Relaxed structures: NbW3S7Se

Biaxial strain was applied to NbW3S7Se in the (001) plane. Positive strain is tensile. Indices refer to the conventional cell of the ordered crystal (Pm). The atoms and the rest of the lattice relaxed, so that the only stress is the imposed one.

NbW3S7Se (Pm), -2% biaxial strain in the (001) plane, relaxed in PBE+D3(BJ) (VASP):
{"group": "Pm", "cell": {"a": 5.448, "b": 3.143, "c": 12.134, "beta": 90.05}, "sites": [["Nb", "1b", 0.1703, 0.5, 0.7516], ["S", "1a", 0.3359, 0, 0.6183], ["S", "1a", 0.3371, 0, 0.8844], ["S", "1a", 0.6665, 0, 0.1176], ["S", "1b", 0.1673, 0.5, 0.3759], ["S", "1b", 0.1674, 0.5, 0.1156], ["S", "1b", 0.829, 0.5, 0.8814], ["S", "1b", 0.8293, 0.5, 0.6217], ["Se", "1a", 0.6673, 0, 0.3901], ["W", "1a", 0.3317, 0, 0.246], ["W", "1a", 0.6619, 0, 0.7514], ["W", "1b", 0.8361, 0.5, 0.2459]]}

NbW3S7Se (Pm), -1% biaxial strain in the (001) plane, relaxed in PBE+D3(BJ) (VASP):
{"group": "Pm", "cell": {"a": 5.503, "b": 3.175, "c": 12.096, "beta": 90.05}, "sites": [["Nb", "1b", 0.1706, 0.5, 0.7515], ["S", "1a", 0.3364, 0, 0.6188], ["S", "1a", 0.3375, 0, 0.8837], ["S", "1a", 0.6663, 0, 0.1184], ["S", "1b", 0.1672, 0.5, 0.3755], ["S", "1b", 0.1673, 0.5, 0.1162], ["S", "1b", 0.8289, 0.5, 0.8807], ["S", "1b", 0.8291, 0.5, 0.6222], ["Se", "1a", 0.6671, 0, 0.3895], ["W", "1a", 0.3313, 0, 0.2461], ["W", "1a", 0.6621, 0, 0.7514], ["W", "1b", 0.8362, 0.5, 0.246]]}

NbW3S7Se (Pm), +1% biaxial strain in the (001) plane, relaxed in PBE+D3(BJ) (VASP):
{"group": "Pm", "cell": {"a": 5.614, "b": 3.239, "c": 12.03, "beta": 90.05}, "sites": [["Nb", "1b", 0.1709, 0.5, 0.7513], ["S", "1a", 0.3373, 0, 0.6201], ["S", "1a", 0.3383, 0, 0.8822], ["S", "1a", 0.6659, 0, 0.12], ["S", "1b", 0.1669, 0.5, 0.3745], ["S", "1b", 0.1671, 0.5, 0.1174], ["S", "1b", 0.8285, 0.5, 0.8794], ["S", "1b", 0.8286, 0.5, 0.6233], ["Se", "1a", 0.6669, 0, 0.3883], ["W", "1a", 0.3304, 0, 0.2462], ["W", "1a", 0.6626, 0, 0.7513], ["W", "1b", 0.8365, 0.5, 0.2461]]}

NbW3S7Se (Pm), +2% biaxial strain in the (001) plane, relaxed in PBE+D3(BJ) (VASP):
{"group": "Pm", "cell": {"a": 5.67, "b": 3.271, "c": 12.002, "beta": 90.06}, "sites": [["Nb", "1b", 0.1712, 0.5, 0.7513], ["S", "1a", 0.3379, 0, 0.6209], ["S", "1a", 0.3389, 0, 0.8814], ["S", "1a", 0.6656, 0, 0.1207], ["S", "1b", 0.1667, 0.5, 0.3739], ["S", "1b", 0.1669, 0.5, 0.1179], ["S", "1b", 0.8284, 0.5, 0.8787], ["S", "1b", 0.8284, 0.5, 0.624], ["Se", "1a", 0.6667, 0, 0.3876], ["W", "1a", 0.3299, 0, 0.2462], ["W", "1a", 0.6631, 0, 0.7512], ["W", "1b", 0.8365, 0.5, 0.2461]]}

NbW3S7Se (Pm), +2% biaxial strain in the (001) plane, other dimensions held, relaxed in PBE+D3(BJ) (VASP):
{"group": "Pm", "cell": {"a": 5.67, "b": 3.271, "c": 12.059, "beta": 90.05}, "sites": [["Nb", "1b", 0.1712, 0.5, 0.7513], ["S", "1a", 0.3379, 0, 0.6214], ["S", "1a", 0.3388, 0, 0.8809], ["S", "1a", 0.6657, 0, 0.1213], ["S", "1b", 0.1667, 0.5, 0.3734], ["S", "1b", 0.1669, 0.5, 0.1185], ["S", "1b", 0.8283, 0.5, 0.8782], ["S", "1b", 0.8284, 0.5, 0.6245], ["Se", "1a", 0.6666, 0, 0.3871], ["W", "1a", 0.3299, 0, 0.2462], ["W", "1a", 0.6631, 0, 0.7512], ["W", "1b", 0.8365, 0.5, 0.2461]]}
